Relaxed structures: MgZnSiO4

In MgZnSiO4, one Si atom in 4 was replaced by B, Ge or In. All runs used one cell of 28 atoms, in which the atoms and the lattice relaxed.

MgZnSiO4 (C2/m), relaxed in SG4 (VASP):
{"group": "C2/m", "cell": {"a": 10.328, "b": 5.94, "c": 4.833, "beta": 90.16}, "sites": [["Mg", "2a", 0, 0, 0], ["Mg", "2d", 0, 0.5, 0.5], ["O", "4i", 0.1634, 0.5, 0.7367], ["O", "4i", 0.1863, 0, 0.7865], ["O", "8j", 0.0922, 0.2817, 0.221], ["Si", "4i", 0.1661, 0.5, 0.0738], ["Zn", "4f", 0.25, 0.25, 0.5]]}

B substituting for Si in MgZnSiO4 (C2/m), 1 in 4, spin-polarized, relaxed in r2SCAN (our DFT code):
28
Lattice="0 -5.9081 0 5.1461 2.954 -0.0253 -0.0472 0 9.5014" pbc="T T T"
Si 1.713 -2.954 0.351
O 0.967 -4.249 1.073
O 3.222 -2.954 1.059
O 0.967 -1.659 1.073
O 3.466 0 1.222
Zn 2.587 -1.458 2.416
Mg 5.096 0 2.392
Zn 2.587 1.458 2.416
O 1.651 -2.954 3.476
O 2.058 0 3.74
O 4.102 -1.204 3.757
O 4.102 1.204 3.757
B 3.446 0 4.404
Mg 5.051 -2.954 4.807
Si 1.66 -2.954 5.081
O 0.904 -4.25 5.77
O 3.166 -2.954 5.759
O 0.904 -1.658 5.77
O 3.439 0 5.844
Zn 2.556 -1.436 7.036
Zn 2.556 1.436 7.036
Mg 5.089 0 7.054
O 1.651 -2.954 8.24
O 4.155 -1.29 8.412
O 1.887 0 8.442
O 4.155 1.29 8.412
Si 3.396 0 9.114
Mg -0.028 0 9.482

B substituting for Si in MgZnSiO4 (C2/m), 1 in 4, spin-polarized, relaxed in PBEsol (our DFT code):
28
Lattice="0 -5.9114 0 5.1463 2.9557 -0.0292 -0.0544 0 9.5105" pbc="T T T"
Si 1.716 -2.956 0.349
O 0.962 -4.257 1.07
O 3.231 -2.956 1.065
O 0.962 -1.654 1.07
O 3.46 0 1.228
Zn 2.58 -1.454 2.422
Mg 5.091 0 2.395
Zn 2.58 1.454 2.422
O 1.654 -2.956 3.468
O 2.048 0 3.744
O 4.102 -1.206 3.766
O 4.102 1.205 3.766
B 3.433 0 4.402
Mg 5.058 -2.956 4.787
Si 1.664 -2.956 5.082
O 0.901 -4.257 5.774
O 3.176 -2.956 5.768
O 0.901 -1.655 5.774
O 3.43 0 5.852
Zn 2.553 -1.436 7.038
Zn 2.553 1.436 7.038
Mg 5.084 0 7.055
O 1.651 -2.956 8.236
O 4.149 -1.296 8.418
O 1.868 0 8.442
O 4.149 1.296 8.418
Si 3.384 0 9.121
Mg -0.038 0 9.493

B substituting for Si in MgZnSiO4 (C2/m), 1 in 4, spin-polarized, relaxed in r2SCAN+D3(BJ) (our DFT code):
28
Lattice="0 -5.8854 0 5.1147 2.9427 -0.0229 -0.0427 0 9.481" pbc="T T T"
Si 1.703 -2.943 0.351
O 0.958 -4.236 1.072
O 3.211 -2.943 1.057
O 0.958 -1.649 1.072
O 3.442 0 1.222
Zn 2.571 -1.451 2.412
Mg 5.065 0 2.39
Zn 2.571 1.451 2.412
O 1.643 -2.943 3.467
O 2.034 0 3.736
O 4.081 -1.202 3.75
O 4.081 1.202 3.75
B 3.425 0 4.396
Mg 5.035 -2.943 4.791
Si 1.656 -2.943 5.07
O 3.16 -2.943 5.748
O 0.9 -4.237 5.758
O 0.9 -1.649 5.758
O 3.419 0 5.834
Zn 2.544 -1.432 7.022
Mg 5.061 0 7.041
Zn 2.544 1.432 7.022
O 1.646 -2.943 8.221
O 4.136 -1.288 8.396
O 1.87 0 8.426
O 4.136 1.288 8.396
Si 3.377 0 9.097
Mg -0.027 0 9.463

Ge substituting for Si in MgZnSiO4 (C2/m), 1 in 4, relaxed in r2SCAN (our DFT code):
28
Lattice="0 -5.9601 0 5.1723 2.98 -0.0021 -0.0037 0 9.7218" pbc="T T T"
Mg 0.004 0 0.013
Si 1.723 -2.98 0.359
O 3.232 -2.98 1.031
O 0.967 -4.268 1.065
O 0.967 -1.692 1.065
O 3.481 0 1.27
Zn 2.584 -4.464 2.412
Mg 0.006 -2.98 2.413
Zn 2.584 -1.496 2.412
O 1.688 -2.98 3.596
O 4.244 -1.358 3.71
O 1.861 0 3.735
O 4.244 1.358 3.71
Ge 3.448 0 4.538
Mg 5.163 -2.98 4.813
Si 1.713 -2.98 5.218
O 0.956 -4.27 5.932
O 3.225 -2.98 5.895
O 0.956 -1.69 5.932
O 3.464 0 6.266
Zn 2.577 -4.456 7.325
Mg 0.011 -2.98 7.322
Zn 2.577 -1.504 7.325
O 1.696 -2.98 8.456
O 4.213 -1.293 8.666
O 1.94 0 8.7
O 4.213 1.293 8.666
Si 3.455 0 9.372

Ge substituting for Si in MgZnSiO4 (C2/m), 1 in 4, relaxed in PBEsol (our DFT code):
28
Lattice="0 -5.9612 0 5.1764 2.9806 -0.0056 -0.0103 0 9.7362" pbc="T T T"
Mg 0.004 0 0.012
Si 1.728 -2.981 0.358
O 3.245 -2.981 1.034
O 0.965 -4.275 1.065
O 0.965 -1.686 1.065
O 3.48 0 1.278
Zn 2.585 -4.464 2.414
Mg 0.005 -2.981 2.417
Zn 2.585 -1.497 2.414
O 1.689 -2.981 3.592
O 4.246 -1.364 3.712
O 1.851 0 3.732
O 4.246 1.364 3.712
Ge 3.443 0 4.545
Mg 5.163 -2.981 4.821
Si 1.714 -2.981 5.223
O 0.951 -4.277 5.939
O 3.234 -2.981 5.905
O 0.951 -1.684 5.939
O 3.458 0 6.283
Zn 2.574 -4.456 7.334
Mg 0.007 -2.981 7.333
Zn 2.574 -1.505 7.334
O 1.695 -2.981 8.459
O 4.212 -1.299 8.677
O 1.925 0 8.707
O 4.212 1.299 8.677
Si 3.447 0 9.385

Ge substituting for Si in MgZnSiO4 (C2/m), 1 in 4, relaxed in SG4 (VASP):
28
Lattice="0 -5.953 0 5.175 2.9765 -0.0058 -0.0106 0 9.7469" pbc="T T T"
Mg 0.004 0 0.012
Si 1.723 -2.976 0.359
O 3.245 -2.976 1.026
O 0.959 -4.272 1.066
O 0.959 -1.681 1.066
O 3.486 0 1.277
Zn 2.584 -4.458 2.417
Mg 0.004 -2.976 2.42
Zn 2.584 -1.495 2.417
O 1.682 -2.976 3.598
O 4.25 -1.363 3.717
O 1.85 0 3.746
O 4.25 1.363 3.717
Ge 3.446 0 4.549
Mg 5.163 -2.976 4.825
Si 1.71 -2.976 5.23
O 0.945 -4.273 5.946
O 3.234 -2.976 5.904
O 0.945 -1.68 5.946
O 3.464 0 6.285
Zn 2.573 -4.449 7.342
Mg 0.007 -2.976 7.341
Zn 2.573 -1.504 7.342
O 1.686 -2.976 8.471
O 4.217 -1.3 8.685
O 1.923 0 8.724
O 4.217 1.3 8.685
Si 3.45 0 9.394

Ge substituting for Si in MgZnSiO4 (C2/m), 1 in 4, relaxed in r2SCAN+D3(BJ) (our DFT code):
28
Lattice="0 -5.9279 0 5.1464 2.9639 -0.0017 -0.0029 0 9.702" pbc="T T T"
Mg 0.004 0 0.013
Si 1.713 -2.964 0.358
O 3.222 -2.964 1.028
O 0.958 -4.251 1.064
O 0.958 -1.677 1.064
O 3.464 0 1.269
Zn 2.571 -4.44 2.407
Mg 0.006 -2.964 2.408
Zn 2.571 -1.488 2.407
O 1.679 -2.964 3.587
O 4.227 -1.356 3.702
O 1.847 0 3.729
O 4.227 1.356 3.702
Ge 3.432 0 4.53
Mg 5.138 -2.964 4.807
Si 1.704 -2.964 5.207
O 0.947 -4.252 5.92
O 3.215 -2.964 5.882
O 0.947 -1.676 5.92
O 3.447 0 6.255
Zn 2.564 -4.431 7.31
Mg 0.012 -2.964 7.307
Zn 2.564 -1.497 7.31
O 1.687 -2.964 8.437
O 4.197 -1.291 8.648
O 4.197 1.291 8.648
O 1.926 0 8.683
Si 3.439 0 9.354

In substituting for Si in MgZnSiO4 (C2/m), 1 in 4, spin-polarized, relaxed in r2SCAN (our DFT code):
28
Lattice="-0.0594 -5.9686 -0.0626 5.1721 3.0354 0.0543 0.0455 0.104 10.0082" pbc="T T T"
Mg 0.056 -0.026 0.161
Si 1.723 -2.95 0.335
O 0.996 -4.237 1.08
O 3.206 -2.956 1.081
O 0.987 -1.687 1.103
O 3.501 0.031 1.313
Zn 2.602 -1.47 2.437
Mg 5.139 0.055 2.503
Zn 2.571 1.492 2.519
O 4.27 -1.447 3.558
O 1.739 -0.006 3.585
O 1.611 -2.929 3.701
O 4.157 1.413 3.672
Mg 5.055 2.927 4.619
In 3.399 -0.135 4.894
Si 1.652 -2.769 5.319
O 3.204 -2.626 5.882
O 0.825 -1.465 5.893
O 0.91 -4.006 6.128
O 3.412 0.14 6.851
Mg 0.046 -2.454 7.529
Zn 1.982 -4.676 7.582
Zn 3.144 -1.725 7.639
O 1.766 -2.829 8.695
O 4.334 -1.157 9.075
O 4.301 1.485 9.102
O 1.97 0.118 9.161
Si 3.529 0.168 9.71

In substituting for Si in MgZnSiO4 (C2/m), 1 in 4, spin-polarized, relaxed in PBEsol (our DFT code):
28
Lattice="-0.0595 -5.9691 -0.0495 5.1736 3.0358 0.0422 0.0348 0.0821 10.0131" pbc="T T T"
Mg 0.052 -0.021 0.162
Si 1.724 -2.953 0.334
O 0.987 -4.243 1.079
O 3.212 -2.954 1.09
O 0.983 -1.683 1.105
O 3.492 0.027 1.317
Zn 2.594 -1.472 2.446
Mg 5.137 0.052 2.498
Zn 2.567 1.488 2.52
O 4.267 -1.454 3.56
O 1.732 -0.014 3.59
O 1.613 -2.944 3.698
O 4.165 1.415 3.669
Mg 5.06 2.928 4.628
In 3.393 -0.124 4.889
Si 1.655 -2.786 5.326
O 3.214 -2.652 5.893
O 0.822 -1.479 5.908
O 0.903 -4.035 6.13
O 3.404 0.122 6.853
Mg 0.041 -2.469 7.537
Zn 1.974 -4.691 7.593
Zn 3.128 -1.738 7.636
O 1.76 -2.853 8.689
O 4.323 -1.189 9.075
O 4.294 1.466 9.107
O 1.947 0.092 9.152
Si 3.512 0.143 9.709

In substituting for Si in MgZnSiO4 (C2/m), 1 in 4, spin-polarized, relaxed in r2SCAN+D3(BJ) (our DFT code):
28
Lattice="-0.0309 -5.9108 -0.0545 5.1351 2.9818 0.037 0.0192 0.0898 9.9826" pbc="T T T"
Mg 0.049 -0.021 0.172
Si 1.717 -2.935 0.328
O 0.993 -4.218 1.081
O 3.199 -2.944 1.073
O 0.983 -1.674 1.096
O 3.477 0.022 1.299
Zn 2.589 -1.462 2.437
Mg 5.113 0.034 2.475
Zn 2.56 1.48 2.501
O 4.254 -1.444 3.552
O 1.742 0.007 3.591
O 4.157 1.415 3.639
O 1.613 -2.908 3.682
Mg 5.042 2.917 4.63
In 3.416 -0.113 4.877
Si 1.643 -2.784 5.301
O 3.189 -2.684 5.877
O 0.819 -1.486 5.89
O 0.876 -4.041 6.063
O 3.372 0.101 6.832
Zn 1.938 -4.679 7.541
Mg 0.032 -2.424 7.53
Zn 3.134 -1.766 7.61
O 1.734 -2.834 8.663
O 4.297 -1.172 9.044
O 1.921 0.088 9.126
O 4.245 1.465 9.065
Si 3.477 0.147 9.671
